Computed properties of FePd (P63/mmc)

The starting structure is that of Rh (P6_3/mmc), with Rh replaced by equal parts of Fe and Pd in one ordered arrangement.

How was it computed?
We optimised the atoms and lattice with plane-wave PBEsol in VASP, keeping the symmetry. We then ran SCAN (GPAW) on the result. For comparison we relaxed it with the machine-learned potential MACE-MPA-0.

Computing times, on virtual CPUs of a shared server
Method | k-points | One run
PBEsol (VASP) | 15×15×4 | not given
SCAN (GPAW) | 15×15×4 | 6 min on 6 CPUs
MACE-MPA-0 | n/a | under 1 s on 1 CPU
One run is the wall time to compute the 4-atom cell from scratch, at fixed geometry with those k-points, plus any analysis of its bands, orbitals and charges, which differs between methods.

The density of states is a broadened average over interpolated bands, and can be 20% or more from the value at the Fermi level itself. PBEsol: This metal's shear constants change too much with the k-mesh or smearing to give. Bulk FePd was computed with parallel spins. At its relaxed geometry under PBEsol, the lower of two antiparallel starts ends within 15 meV per magnetic atom, so the true order is left open.

Where are the atoms?
The crystal is hexagonal (P63/mmc). Its primitive cell in POSCAR format:
FePd
1.0
2.6733 0 0
-1.3366 2.3151 0
0 0 8.5599
Fe Pd
2 2
Direct
0.3333 0.6667 0.25
0.6667 0.3333 0.75
0 0 0
0 0 0.5

What does the calculation predict?
Formation energy (eV/atom): PBEsol gives 0.043, MACE-MPA-0 gives 0.018
Spin moment per atom (μB): PBEsol gives 1.59, SCAN gives 1.66
Volume per atom (Å³): PBEsol gives 13.24, MACE-MPA-0 gives 14.07
Bulk modulus (GPa): PBEsol gives 195, MACE-MPA-0 gives 165
Density of states at E_F (states/eV per atom): PBEsol gives 0.77, SCAN gives 0.84

It has no band gap in PBEsol, and the states at the Fermi level are mainly Fe d and Pd d.

What has been measured?
A sample of this composition has been made, with a cell that fits Fm-3m (Tamura et al., 2018).

What is known of its stability?
At 0 K, PBEsol finds no imaginary vibration at the zone centre. In PBEsol another structure, of space group P4/mmm, lies 76 meV/atom lower.